Orthorhombic NbMo2TaS8 from first principles

This crystal was derived from NbMo2ReS8 (Imm2; itself made from MoS2 by substitution) by replacing Re by Ta.

How was it computed?
The geometry is from PBE+D3(BJ) (VASP, 450 eV cutoff) under symmetry constraints.

Computing times, on virtual CPUs of a shared server
Method | k-points | One run
PBE+D3(BJ) (VASP) | 10×10×10 | 3.1 min on 16 CPUs
One run is the wall time to compute the 12-atom cell from scratch, at fixed geometry with those k-points, plus any analysis of its bands, orbitals and charges, which differs between methods.

The density of states is a broadened average over interpolated bands, and can be 20% or more from the value at the Fermi level itself. The formation energy's elemental references include the S8 molecule.

Where are the atoms?
data_NbMo2TaS8
_symmetry_space_group_name_H-M 'Imm2'
_symmetry_Int_Tables_number 44
_cell_length_a 3.225
_cell_length_b 23.96
_cell_length_c 5.588
_cell_angle_alpha 90
_cell_angle_beta 90
_cell_angle_gamma 90
loop_
_atom_site_label
_atom_site_fract_x
_atom_site_fract_y
_atom_site_fract_z
S1 0 0.1859 0.3331
S2 0 0.434 0.6669
S3 0 0.3142 0.3333
S4 0 0.0668 0.6667
Nb1 0 0.5 0.3306
Mo1 0 0.25 0.6665
Ta1 0 0 0.3367

What does the calculation predict?
Property | PBE+D3(BJ)
Formation energy (eV/atom) | −1.071
Volume per atom (Å³) | 17.99
Density of states within 0.4 eV of E_F (states/eV per atom) | 0.34

It has no band gap in PBE+D3(BJ), and the states at the Fermi level are mainly Nb d, Ta d and S p.